Relaxed structures: KLiNb2O6

Hydrostatic pressure was applied to KLiNb2O6. The atoms and the lattice relaxed at each pressure.

KLiNb2O6 (R32), at 4 GPa, relaxed in PBEsol (VASP):
{"group": "R32", "cell": {"a": 5.414, "c": 13.663}, "sites": [["K", "3b", 0, 0, 0.5], ["Li", "3a", 0, 0, 0], ["Nb", "6c", 0, 0, 0.2517], ["O", "9d", 0, 0.5976, 0], ["O", "9e", 0, 0.4652, 0.5]]}

KLiNb2O6 (R32), at 8 GPa, relaxed in PBEsol (VASP):
{"group": "R32", "cell": {"a": 5.363, "c": 13.579}, "sites": [["K", "3b", 0, 0, 0.5], ["Li", "3a", 0, 0, 0], ["Nb", "6c", 0, 0, 0.2522], ["O", "9d", 0, 0.6063, 0], ["O", "9e", 0, 0.4629, 0.5]]}

KLiNb2O6 (R32), at 16 GPa, relaxed in PBEsol (VASP):
{"group": "R32", "cell": {"a": 5.281, "c": 13.418}, "sites": [["K", "3b", 0, 0, 0.5], ["Li", "3a", 0, 0, 0], ["Nb", "6c", 0, 0, 0.2531], ["O", "9d", 0, 0.6187, 0], ["O", "9e", 0, 0.4597, 0.5]]}
